Tetragonal Y4Rh4PbSi3 from first principles

Y4Rh4PbSi3 was derived from CaRhSi (P4/nmm) by replacing Ca by Y, then replacing 25% of the Si by Pb in an ordered pattern.

The geometry is from r2SCAN (500 eV cutoff) under symmetry constraints. Values from PBEsol and the machine-learned potential PET-OMat-S follow a separate relaxation.

Computing times, on virtual CPUs of a shared AMD EPYC server
Method | k-points | One run
r2SCAN | 6×6×6 | 1.8 min on 1 CPU
PBEsol | 6×6×6 | 67 s on 1 CPU
r2SCAN+SOC | 6×6×6 | 2.8 min on 2 CPUs
PET-OMat-S | n/a | under 1 s on 1 CPU
PBEsol+DMFT (w2dynamics) | 6×6×6 | not given
One run is the wall time to compute the 12-atom cell from scratch, at fixed geometry with those k-points, plus any analysis of its bands, orbitals and charges, which differs between methods. DMFT's k-points and times are for primitive cells, which can have fewer atoms, and one run covers its bands and all the iterations of its loop.

The density of states is a broadened average over interpolated bands, and can be 20% or more from the value at the Fermi level itself.

Tetragonal, I4mm (No. 107), with a = 5.880 Å, c = 13.824 Å
Pb 2a (0, 0, 0.1268)
Si 2a (0, 0, 0.6562), 4b (0, 1/2, 0.3510)
Y 2a (0, 0, 0.9035), 2a (0, 0, 0.4119), 4b (0, 1/2, 0.0884)
Rh 8c (0.254, 0.254, 0.2557)

Formation energy (eV/atom): r2SCAN gives −0.932, PBEsol gives −0.898, PET-OMat-S gives −0.860
Volume per atom (Å³): r2SCAN gives 19.91, PBEsol gives 19.38, PET-OMat-S gives 20.14
Bulk modulus (GPa): PBEsol gives 106, PET-OMat-S gives 92
Density of states within 0.4 eV of E_F (states/eV per atom): r2SCAN gives 0.66, PBEsol gives 0.69
Shear modulus (GPa): PBEsol gives 57, PET-OMat-S gives 53
Debye temperature from elasticity (K): PBEsol gives 338, PET-OMat-S gives 327

It has no band gap in r2SCAN, and the states at the Fermi level are mainly Y d and Rh d. Dynamical mean-field theory (PBEsol+DMFT in w2dynamics; U = 4.5 eV and J = 0.67 eV on Rh d) describes the paramagnet at 600 K. Such results depend on U and J. The paramagnet is a Fermi liquid. It has a mass enhancement of 1.0 and no large unscreened d moment.

At 0 K, r2SCAN finds no imaginary vibration at the zone centre. Its r2SCAN energy of mixing from YRhSi and YRhPb in the P4/nmm structure is +47 meV/atom.